Relaxed structures: Ti2CN

In Ti2CN, one C atom in 6 (site 1 of 2) was replaced by O, Si or P. All runs used one cell of 24 atoms, in which the atoms and the lattice relaxed.

Ti2CN (P-1), relaxed in r2SCAN:
{"group": "P-1", "cell": {"a": 3.026, "b": 5.24, "c": 7.999, "alpha": 109.07, "beta": 100.9, "gamma": 90.0}, "sites": [["C", "1a", 0, 0, 0], ["C", "2i", 0.1673, 0.5022, 0.3347], ["N", "1e", 0.5, 0.5, 0], ["N", "2i", 0.334, 0.0029, 0.6681], ["Ti", "2i", 0.0829, 0.7486, 0.166], ["Ti", "2i", 0.2504, 0.2517, 0.5009], ["Ti", "2i", 0.4168, 0.7505, 0.8336]]}

Ti2CN (P-1), relaxed in PBEsol:
{"group": "P-1", "cell": {"a": 3.004, "b": 5.201, "c": 7.942, "alpha": 109.07, "beta": 100.9, "gamma": 90.01}, "sites": [["C", "1a", 0, 0, 0], ["C", "2i", 0.1672, 0.502, 0.3346], ["N", "1e", 0.5, 0.5, 0], ["N", "2i", 0.3339, 0.0025, 0.668], ["Ti", "2i", 0.0829, 0.7484, 0.1659], ["Ti", "2i", 0.2501, 0.25, 0.5003], ["Ti", "2i", 0.4167, 0.75, 0.8335]]}

Ti2CN (P-1), relaxed in r2SCAN+D3(BJ):
{"group": "P-1", "cell": {"a": 3.013, "b": 5.218, "c": 7.965, "alpha": 109.07, "beta": 100.9, "gamma": 90.0}, "sites": [["C", "1a", 0, 0, 0], ["C", "2i", 0.1673, 0.5022, 0.3346], ["N", "1e", 0.5, 0.5, 0], ["N", "2i", 0.334, 0.0028, 0.6681], ["Ti", "2i", 0.0829, 0.7486, 0.166], ["Ti", "2i", 0.2503, 0.2514, 0.5008], ["Ti", "2i", 0.4168, 0.7505, 0.8336]]}

Ti2CN (P-1), relaxed in HSE06:
{"group": "P-1", "cell": {"a": 3.009, "b": 5.21, "c": 7.95, "alpha": 109.07, "beta": 100.89, "gamma": 90.01}, "sites": [["C", "1a", 0, 0, 0], ["C", "2i", 0.1673, 0.5023, 0.3347], ["N", "1e", 0.5, 0.5, 0], ["N", "2i", 0.3339, 0.003, 0.668], ["Ti", "2i", 0.083, 0.7485, 0.166], ["Ti", "2i", 0.2505, 0.252, 0.5012], ["Ti", "2i", 0.4168, 0.7507, 0.8338]]}

Ti2CN (P-1), relaxed in HSE12s:
{"group": "P-1", "cell": {"a": 3.002, "b": 5.198, "c": 7.931, "alpha": 109.08, "beta": 100.89, "gamma": 90.01}, "sites": [["C", "1a", 0, 0, 0], ["C", "2i", 0.1672, 0.5023, 0.3346], ["N", "1e", 0.5, 0.5, 0], ["N", "2i", 0.334, 0.0031, 0.668], ["Ti", "2i", 0.0831, 0.7486, 0.1661], ["Ti", "2i", 0.2505, 0.2521, 0.5012], ["Ti", "2i", 0.4169, 0.7506, 0.8338]]}

O substituting for C (site 1 of 2) in Ti2CN (P-1), 1 in 6, relaxed in r2SCAN:
24
Lattice="-1.7475 -3.0254 4.9375 1.7457 -3.0245 -4.9376 7.8452 1.5149 -0.0053" pbc="T T T"
Ti 7.922 -1.51 -3.747
C 3.506 -3.016 -2.456
N 8.702 -3.012 -2.474
O 6.092 -1.51 -2.494
N 8.701 -0.008 -2.478
Ti 7.002 -3.06 -1.21
Ti 1.734 -3.023 -1.241
Ti 4.295 -1.509 -1.223
Ti 6.992 0.037 -1.211
N 2.617 -4.534 -0.001
N 5.238 -3.027 0.013
N 2.624 -1.513 -0.006
C 7.835 -1.512 -0.017
N 5.238 0.005 0.014
Ti 0.879 -4.537 1.235
Ti 3.448 -2.975 1.212
Ti 0.87 -1.513 1.24
Ti 6.099 -1.514 1.23
Ti 3.459 -0.045 1.213
C 1.756 -3.031 2.478
C 4.35 -1.511 2.455
Ti -0.003 -3.026 3.706
Ti 2.615 -1.51 3.699
C 6.091 -1.509 4.926

O substituting for C (site 1 of 2) in Ti2CN (P-1), 1 in 6, relaxed in PBEsol:
24
Lattice="-1.735 -3.0035 4.9027 1.7337 -3.0025 -4.9025 7.7892 1.5032 -0.0056" pbc="T T T"
Ti 7.858 -1.5 -3.716
N 8.644 -2.993 -2.457
O 6.048 -1.5 -2.475
N 8.642 -0.007 -2.46
C 3.481 -2.995 -2.44
Ti 4.33 -4.502 -1.224
Ti 1.724 -3.001 -1.233
Ti 6.947 -3.034 -1.206
Ti 4.274 -1.498 -1.207
Ti 6.939 0.032 -1.207
N 2.596 -4.502 -0.002
N 5.201 -3.005 0.011
N 2.602 -1.502 -0.006
C 7.781 -1.502 -0.016
N 5.201 0.004 0.012
Ti 0.872 -4.505 1.228
Ti 3.428 -2.96 1.198
Ti 0.865 -1.501 1.231
Ti 6.057 -1.502 1.224
Ti 3.437 -0.039 1.2
C 4.319 -1.501 2.438
C 1.743 -3.009 2.46
Ti -0.004 -3.004 3.678
C 6.05 -1.499 4.891

O substituting for C (site 1 of 2) in Ti2CN (P-1), 1 in 6, relaxed in r2SCAN+D3(BJ):
24
Lattice="-1.7399 -3.0122 4.9162 1.7382 -3.0114 -4.9163 7.8113 1.5082 -0.0052" pbc="T T T"
Ti 7.885 -1.504 -3.73
N 8.665 -3 -2.463
O 6.066 -1.504 -2.483
N 8.664 -0.008 -2.467
C 3.491 -3.003 -2.446
Ti 1.727 -3.01 -1.235
Ti 6.97 -3.045 -1.205
Ti 4.28 -1.503 -1.217
Ti 6.961 0.036 -1.207
N 2.605 -4.514 -0.001
N 5.215 -3.014 0.013
N 2.612 -1.506 -0.007
C 7.801 -1.506 -0.017
N 5.215 0.004 0.013
Ti 0.875 -4.517 1.23
Ti 3.435 -2.964 1.206
Ti 0.867 -1.506 1.235
Ti 6.074 -1.507 1.226
Ti 3.445 -0.044 1.208
C 4.331 -1.505 2.445
C 1.749 -3.018 2.468
Ti -0.003 -3.013 3.689
Ti 2.603 -1.504 3.684
C 6.065 -1.503 4.904

O substituting for C (site 1 of 2) in Ti2CN (P-1), 1 in 6, relaxed in HSE06:
24
Lattice="-1.7382 -3.0095 4.9091 1.7349 -3.0081 -4.9095 7.7981 1.5087 -0.006" pbc="T T T"
Ti 7.881 -1.501 -3.726
N 8.645 -2.994 -2.462
O 6.056 -1.501 -2.482
N 8.647 -0.007 -2.467
C 3.485 -2.998 -2.441
Ti 1.724 -3.004 -1.231
Ti 6.964 -3.046 -1.203
Ti 4.264 -1.5 -1.219
Ti 6.95 0.042 -1.204
N 2.602 -4.507 0
N 5.205 -3.01 0.013
N 2.607 -1.505 -0.008
C 7.786 -1.504 -0.019
N 5.205 0.007 0.014
Ti 0.872 -4.514 1.227
Ti 3.423 -2.954 1.203
Ti 0.863 -1.504 1.233
Ti 6.062 -1.505 1.222
Ti 3.438 -0.049 1.204
C 4.324 -1.502 2.441
C 1.746 -3.015 2.464
Ti -0.004 -3.012 3.688
Ti 2.598 -1.501 3.676
C 6.055 -1.499 4.898

O substituting for C (site 1 of 2) in Ti2CN (P-1), 1 in 6, relaxed in HSE12s:
24
Lattice="-1.7333 -3.0012 4.8959 1.7303 -3.0001 -4.8962 7.7779 1.5042 -0.0055" pbc="T T T"
Ti 7.858 -1.497 -3.716
N 8.622 -2.986 -2.455
O 6.041 -1.497 -2.475
N 8.624 -0.008 -2.46
C 3.476 -2.99 -2.434
Ti 1.721 -2.996 -1.227
Ti 6.945 -3.038 -1.2
Ti 4.255 -1.496 -1.216
Ti 6.933 0.042 -1.201
N 2.597 -4.495 0
N 5.191 -3.002 0.013
N 2.601 -1.501 -0.009
C 7.766 -1.5 -0.019
N 5.191 0.006 0.014
Ti 0.869 -4.501 1.224
Ti 3.416 -2.947 1.2
Ti 0.861 -1.499 1.229
Ti 6.046 -1.501 1.219
Ti 3.43 -0.049 1.202
C 4.314 -1.499 2.435
C 1.742 -3.007 2.458
Ti -0.004 -3.003 3.678
Ti 2.591 -1.497 3.666
C 6.041 -1.495 4.886

Si substituting for C (site 1 of 2) in Ti2CN (P-1), 1 in 6, relaxed in r2SCAN:
24
Lattice="-1.7755 -3.0725 5.0262 1.7747 -3.0704 -5.0251 7.9772 1.5368 -0.0041" pbc="T T T"
C 1.83 -3.067 -5.004
Ti 8.105 -1.531 -3.834
C 3.538 -3.078 -2.496
Si 6.193 -1.535 -2.513
Ti 1.763 -3.09 -1.272
Ti 7.169 -3.154 -1.176
Ti 4.291 -1.537 -1.193
Ti 7.167 0.086 -1.18
N 2.643 -4.601 -0.04
C 0.007 -3.076 0.016
N 5.327 -3.071 0.016
N 2.599 -1.54 -0.032
N 5.327 0.001 0.015
Ti 3.469 -2.981 1.171
Ti 3.474 -0.093 1.172
Ti 0.887 -4.592 1.273
Ti 0.877 -1.55 1.284
Ti 6.202 -1.536 1.255
N -0.869 -4.594 2.507
C 1.773 -3.065 2.527
N -0.873 -1.548 2.513
C 4.425 -1.535 2.495
Ti 0.005 -3.053 3.74
Ti 2.658 -1.536 3.752

Si substituting for C (site 1 of 2) in Ti2CN (P-1), 1 in 6, relaxed in PBEsol:
24
Lattice="-1.7616 -3.0499 4.9894 1.7603 -3.0472 -4.9883 7.9158 1.5259 -0.0034" pbc="T T T"
C 1.821 -3.044 -4.965
Ti 8.048 -1.519 -3.806
C 3.513 -3.053 -2.479
Si 6.142 -1.523 -2.495
Ti 1.747 -3.065 -1.265
Ti 7.116 -3.132 -1.166
Ti 4.256 -1.525 -1.17
Ti 7.115 0.089 -1.17
N 2.625 -4.567 -0.034
C 0.005 -3.053 0.014
N 5.286 -3.048 0.014
N 2.57 -1.528 -0.032
N 5.286 0.001 0.013
Ti 3.438 -2.956 1.15
Ti 6.154 -1.524 1.248
Ti 3.442 -0.094 1.151
Ti 0.883 -4.558 1.267
Ti 0.872 -1.539 1.277
N -0.866 -4.562 2.49
C 1.762 -3.044 2.508
N -0.87 -1.535 2.495
C 4.392 -1.524 2.478
Ti 0.005 -3.031 3.712
Ti 2.641 -1.525 3.735

Si substituting for C (site 1 of 2) in Ti2CN (P-1), 1 in 6, relaxed in r2SCAN+D3(BJ):
24
Lattice="-1.7675 -3.0585 5.0035 1.7666 -3.0562 -5.0024 7.9408 1.5299 -0.0042" pbc="T T T"
C 1.823 -3.053 -4.981
Ti 8.067 -1.524 -3.816
C 3.522 -3.064 -2.485
Si 6.165 -1.528 -2.502
Ti 1.754 -3.075 -1.267
Ti 7.135 -3.139 -1.172
Ti 4.273 -1.53 -1.185
Ti 7.133 0.085 -1.175
N 2.631 -4.58 -0.038
C 0.007 -3.062 0.015
N 5.303 -3.057 0.015
N 2.584 -1.533 -0.033
N 5.303 0.001 0.014
Ti 3.454 -2.968 1.165
Ti 6.174 -1.529 1.25
Ti 3.459 -0.091 1.166
Ti 0.884 -4.571 1.267
Ti 0.874 -1.543 1.277
N -0.866 -4.574 2.496
C 1.765 -3.051 2.516
N -0.87 -1.541 2.501
C 4.405 -1.528 2.484
Ti 0.004 -3.04 3.723
Ti 2.647 -1.529 3.737

Si substituting for C (site 1 of 2) in Ti2CN (P-1), 1 in 6, relaxed in HSE06:
24
Lattice="-1.7652 -3.0558 4.9974 1.7651 -3.054 -4.9964 7.9289 1.5277 -0.0053" pbc="T T T"
C 1.821 -3.05 -4.974
Ti 8.059 -1.525 -3.814
C 3.518 -3.062 -2.481
Si 6.157 -1.527 -2.498
Ti 1.755 -3.072 -1.263
Ti 7.129 -3.139 -1.17
Ti 4.261 -1.528 -1.19
Ti 7.125 0.086 -1.174
N 2.631 -4.575 -0.041
C 0.006 -3.06 0.015
N 5.296 -3.054 0.016
N 2.583 -1.533 -0.033
N 5.294 0 0.015
Ti 3.45 -2.964 1.165
Ti 6.167 -1.529 1.248
Ti 3.456 -0.094 1.166
Ti 0.878 -4.567 1.265
Ti 0.871 -1.542 1.275
N -0.866 -4.569 2.491
C 1.764 -3.048 2.513
N -0.871 -1.54 2.498
C 4.398 -1.528 2.479
Ti 0.004 -3.038 3.72
Ti 2.637 -1.528 3.727

Si substituting for C (site 1 of 2) in Ti2CN (P-1), 1 in 6, relaxed in HSE12s:
24
Lattice="-1.7617 -3.0484 4.9859 1.7617 -3.0467 -4.9849 7.9103 1.5238 -0.0064" pbc="T T T"
C 1.817 -3.042 -4.963
Ti 8.037 -1.521 -3.807
C 3.509 -3.055 -2.475
Si 6.143 -1.524 -2.492
Ti 1.751 -3.065 -1.26
Ti 7.111 -3.132 -1.169
Ti 4.253 -1.525 -1.187
Ti 7.108 0.085 -1.173
N 2.625 -4.564 -0.043
C 0.007 -3.052 0.016
N 5.282 -3.048 0.016
N 2.578 -1.53 -0.034
N 5.282 0 0.015
Ti 3.444 -2.957 1.163
Ti 6.151 -1.525 1.243
Ti 3.448 -0.093 1.164
Ti 0.877 -4.556 1.262
Ti 0.868 -1.538 1.272
N -0.863 -4.557 2.485
C 1.758 -3.04 2.507
N -0.869 -1.537 2.491
C 4.389 -1.524 2.473
Ti 0.005 -3.031 3.711
Ti 2.63 -1.524 3.718

P substituting for C (site 1 of 2) in Ti2CN (P-1), 1 in 6, relaxed in r2SCAN:
24
Lattice="-1.7751 -3.0708 5.0142 1.7737 -3.0683 -5.0132 7.9669 1.5367 -0.0067" pbc="T T T"
C 1.826 -3.065 -4.997
Ti 8.11 -1.528 -3.823
C 3.538 -3.074 -2.491
P 6.19 -1.533 -2.519
Ti 1.763 -3.082 -1.266
Ti 7.159 -3.146 -1.182
Ti 4.286 -1.535 -1.208
Ti 7.15 0.082 -1.184
N 2.64 -4.599 -0.032
C 0.005 -3.074 0.013
N 5.323 -3.067 0.015
N 2.601 -1.537 -0.031
N 5.324 0.001 0.013
Ti 3.458 -2.975 1.18
Ti 6.194 -1.536 1.246
Ti 3.468 -0.095 1.182
Ti 0.89 -4.592 1.263
Ti 0.876 -1.546 1.275
N -0.877 -4.596 2.5
C 1.771 -3.065 2.52
N -0.88 -1.542 2.506
C 4.414 -1.535 2.489
Ti 0 -3.058 3.74
Ti 2.649 -1.535 3.751

P substituting for C (site 1 of 2) in Ti2CN (P-1), 1 in 6, relaxed in PBEsol:
24
Lattice="-1.7613 -3.0477 4.9777 1.7599 -3.0452 -4.9766 7.9058 1.5251 -0.0064" pbc="T T T"
C 1.817 -3.042 -4.959
Ti 8.047 -1.517 -3.793
C 3.512 -3.049 -2.475
P 6.139 -1.522 -2.5
Ti 1.748 -3.058 -1.258
Ti 4.39 -4.568 -1.245
Ti 7.104 -3.123 -1.174
Ti 4.255 -1.524 -1.187
Ti 7.096 0.082 -1.176
N 2.622 -4.565 -0.027
C 0.004 -3.051 0.011
N 5.281 -3.045 0.013
N 2.572 -1.526 -0.031
N 5.282 0.001 0.011
Ti 3.431 -2.955 1.16
Ti 6.148 -1.524 1.24
Ti 3.439 -0.092 1.162
Ti 0.885 -4.558 1.256
Ti 0.871 -1.534 1.266
N -0.872 -4.563 2.483
C 1.76 -3.043 2.501
N -0.875 -1.53 2.487
C 4.382 -1.523 2.472
Ti 0.001 -3.036 3.712

P substituting for C (site 1 of 2) in Ti2CN (P-1), 1 in 6, relaxed in r2SCAN+D3(BJ):
24
Lattice="-1.767 -3.0568 4.9917 1.7656 -3.0543 -4.9907 7.9306 1.5295 -0.0066" pbc="T T T"
C 1.819 -3.051 -4.974
Ti 8.071 -1.522 -3.806
C 3.522 -3.06 -2.48
P 6.161 -1.526 -2.507
Ti 1.754 -3.068 -1.261
Ti 7.125 -3.132 -1.177
Ti 4.269 -1.528 -1.2
Ti 7.117 0.081 -1.18
N 2.628 -4.578 -0.031
C 0.005 -3.06 0.012
N 5.298 -3.054 0.014
N 2.587 -1.531 -0.031
N 5.299 0.001 0.012
Ti 3.444 -2.963 1.173
Ti 6.166 -1.529 1.241
Ti 3.452 -0.093 1.175
Ti 0.887 -4.572 1.258
Ti 0.873 -1.539 1.269
N -0.873 -4.575 2.489
C 1.764 -3.051 2.509
N -0.877 -1.535 2.494
C 4.395 -1.528 2.478
Ti 0.001 -3.044 3.723
Ti 2.638 -1.528 3.735

P substituting for C (site 1 of 2) in Ti2CN (P-1), 1 in 6, relaxed in HSE06:
24
Lattice="-1.7653 -3.0537 4.9856 1.7631 -3.0506 -4.9845 7.918 1.5289 -0.0078" pbc="T T T"
C 1.816 -3.047 -4.968
Ti 8.066 -1.519 -3.8
C 3.517 -3.056 -2.476
P 6.152 -1.524 -2.505
Ti 1.754 -3.063 -1.257
Ti 7.118 -3.129 -1.174
Ti 4.254 -1.526 -1.205
Ti 7.106 0.084 -1.177
N 2.626 -4.571 -0.032
C 0.003 -3.058 0.012
N 5.29 -3.049 0.015
N 2.585 -1.529 -0.031
N 5.291 0.001 0.013
Ti 3.435 -2.957 1.171
Ti 6.156 -1.527 1.239
Ti 3.448 -0.095 1.174
Ti 0.881 -4.566 1.255
Ti 0.869 -1.536 1.266
N -0.875 -4.57 2.483
C 1.762 -3.047 2.506
N -0.88 -1.534 2.49
C 4.387 -1.526 2.473
Ti -0.001 -3.042 3.722
Ti 2.629 -1.526 3.726

P substituting for C (site 1 of 2) in Ti2CN (P-1), 1 in 6, relaxed in HSE12s:
24
Lattice="-1.7609 -3.0458 4.9737 1.759 -3.0427 -4.9724 7.8992 1.5246 -0.0077" pbc="T T T"
C 1.811 -3.039 -4.956
Ti 8.042 -1.516 -3.793
C 3.508 -3.048 -2.47
P 6.138 -1.52 -2.498
Ti 1.75 -3.056 -1.254
Ti 7.099 -3.121 -1.172
Ti 4.247 -1.522 -1.201
Ti 7.088 0.083 -1.175
N 2.62 -4.559 -0.033
C 0.004 -3.05 0.013
N 5.276 -3.042 0.015
N 2.58 -1.525 -0.031
N 5.277 0.001 0.013
Ti 3.43 -2.95 1.169
Ti 6.141 -1.523 1.236
Ti 3.441 -0.095 1.172
Ti 0.879 -4.554 1.253
Ti 0.867 -1.533 1.264
N -0.871 -4.558 2.477
C 1.757 -3.039 2.5
N -0.876 -1.53 2.484
C 4.378 -1.522 2.468
Ti 0 -3.034 3.712
Ti 2.624 -1.522 3.716
